Relaxed structures: Ca3InGa

Films of Ca3InGa with (001) faces were cut to different thicknesses. Each has the bulk's composition, and bare surfaces. Indices refer to the conventional cell of the ordered crystal (Cmcm). On the tetragonal axes of the simpler crystal in which Ga and In aren't told apart, (001) is of the type {110}. The in-plane lattice was held at the bulk's, and all atoms relaxed.

Ca3InGa (Cmcm), relaxed in PBEsol:
{"group": "Cmcm", "cell": {"a": 5.271, "b": 20.538, "c": 5.269}, "sites": [["Ca", "4c", 0, 0.0721, 0.25], ["Ca", "4c", 0, 0.2501, 0.25], ["Ca", "4c", 0, 0.4283, 0.25], ["Ga", "4c", 0, 0.1564, 0.75], ["In", "4c", 0, 0.342, 0.75]]}

Ca3InGa (Cmcm), relaxed in r2SCAN+D4:
{"group": "Cmcm", "cell": {"a": 5.314, "b": 20.8, "c": 5.312}, "sites": [["Ca", "4c", 0, 0.0731, 0.75], ["Ca", "4c", 0, 0.2501, 0.75], ["Ca", "4c", 0, 0.4273, 0.75], ["Ga", "4c", 0, 0.1567, 0.25], ["In", "4c", 0, 0.3417, 0.25]]}

The (001) surface of Ca3InGa (Cmcm), 5.3 Å film, relaxed in r2SCAN:
10
Lattice="10.7813 0.0161 0 -1.3247 5.1618 0 0 0 15.6347" pbc="T T F"
Ca 8.178 4.85 6.38
In 7.037 1.806 6.495
Ca 0.729 2.938 6.474
Ca 4.372 3.873 6.49
Ga 3.035 0.779 6.815
Ga 6.422 4.399 8.82
Ca 5.085 1.305 9.145
In 2.419 3.372 9.14
Ca 8.728 2.24 9.16
Ca 1.278 0.328 9.255

The (001) surface of Ca3InGa (Cmcm), 5.3 Å film, relaxed in PBEsol:
10
Lattice="10.6017 0.0002 0 -1.3102 5.1051 0 0 0 15.6347" pbc="T T F"
Ca 8.028 4.781 6.407
In 6.889 1.768 6.533
Ca 0.702 2.901 6.487
Ca 4.285 3.821 6.465
Ga 3.013 0.773 6.827
Ga 6.279 4.332 8.807
Ca 8.589 2.204 9.148
In 2.403 3.337 9.101
Ca 1.263 0.324 9.228
Ca 5.006 1.285 9.169

The (001) surface of Ca3InGa (Cmcm), 7.9 Å film, relaxed in r2SCAN:
15
Lattice="10.7813 0.0161 0 -1.3247 5.1618 0 0 0 18.2694" pbc="T T F"
In 6.822 1.751 6.419
Ca 0.877 2.976 6.427
Ca 4.374 3.873 6.43
Ca 7.926 4.785 6.526
Ga 3.284 0.843 6.606
Ca 1.444 0.371 9.135
Ca 5.105 1.31 9.135
Ca 8.647 2.219 9.135
In 2.573 3.411 9.135
Ga 6.219 4.347 9.135
Ga 3.284 0.843 11.663
Ca 7.926 4.785 11.744
Ca 0.877 2.976 11.843
Ca 4.374 3.873 11.84
In 6.822 1.751 11.85

The (001) surface of Ca3InGa (Cmcm), 7.9 Å film, relaxed in PBEsol:
15
Lattice="10.6017 0.0002 0 -1.3102 5.1051 0 0 0 18.2694" pbc="T T F"
Ca 4.293 3.823 6.44
In 6.729 1.727 6.479
Ca 0.828 2.933 6.465
Ca 7.819 4.727 6.561
Ga 3.202 0.822 6.661
Ca 1.393 0.357 9.135
Ca 5.018 1.288 9.135
Ca 8.531 2.189 9.135
In 2.528 3.37 9.135
Ga 6.108 4.288 9.135
Ga 3.202 0.822 11.608
Ca 7.819 4.727 11.708
In 6.729 1.727 11.791
Ca 0.828 2.933 11.805
Ca 4.293 3.823 11.829

The (001) surface of Ca3InGa (Cmcm), 10.5 Å film, relaxed in r2SCAN:
20
Lattice="10.7813 0.0161 0 -1.3247 5.1618 0 0 0 20.9042" pbc="T T F"
Ca 4.381 3.875 6.325
Ca 0.783 2.952 6.411
In 6.914 1.775 6.456
Ca 8.027 4.811 6.499
Ga 3.179 0.816 6.664
In 2.563 3.409 8.983
Ga 6.234 4.351 8.964
Ca 8.649 2.22 9.147
Ca 1.459 0.374 9.202
Ca 5.086 1.305 9.186
Ca 4.371 3.873 11.719
Ca 7.998 4.803 11.702
Ca 0.807 2.958 11.757
Ga 3.223 0.827 11.94
In 6.894 1.769 11.922
Ga 6.278 4.362 14.24
Ca 1.43 0.367 14.405
In 2.542 3.403 14.448
Ca 8.673 2.226 14.493
Ca 5.075 1.303 14.579

The (001) surface of Ca3InGa (Cmcm), 10.5 Å film, relaxed in PBEsol:
20
Lattice="10.6017 0.0002 0 -1.3102 5.1051 0 0 0 20.9042" pbc="T T F"
Ca 4.29 3.822 6.328
In 6.773 1.738 6.528
Ca 0.751 2.913 6.454
Ca 7.888 4.745 6.546
Ga 3.138 0.805 6.714
In 2.531 3.37 8.992
Ga 6.099 4.286 8.978
Ca 1.421 0.365 9.213
Ca 4.995 1.282 9.213
Ca 8.513 2.185 9.166
Ca 0.778 2.92 11.738
Ca 4.296 3.823 11.691
Ca 7.87 4.741 11.692
Ga 3.192 0.819 11.926
In 6.761 1.735 11.913
Ga 6.153 4.3 14.191
Ca 1.403 0.36 14.358
In 2.519 3.367 14.376
Ca 8.54 2.192 14.45
Ca 5.001 1.283 14.576

The (001) surface of Ca3InGa (Cmcm), 10.5 Å film, relaxed in r2SCAN+D4:
20
Lattice="10.7325 0.0112 0 -1.321 5.1474 0 0 0 20.9042" pbc="T T F"
Ca 4.359 3.862 6.321
Ca 0.772 2.941 6.417
In 6.888 1.768 6.466
Ca 7.997 4.796 6.51
Ga 3.158 0.811 6.673
In 2.554 3.399 8.983
Ga 6.198 4.334 8.967
Ca 1.451 0.372 9.209
Ca 5.064 1.3 9.188
Ca 8.613 2.21 9.154
Ca 4.348 3.859 11.716
Ca 7.961 4.786 11.695
Ca 0.799 2.948 11.75
Ga 3.214 0.825 11.937
In 6.857 1.76 11.922
Ga 6.253 4.348 14.232
Ca 1.415 0.363 14.395
In 2.523 3.391 14.438
Ca 8.64 2.217 14.487
Ca 5.053 1.297 14.583
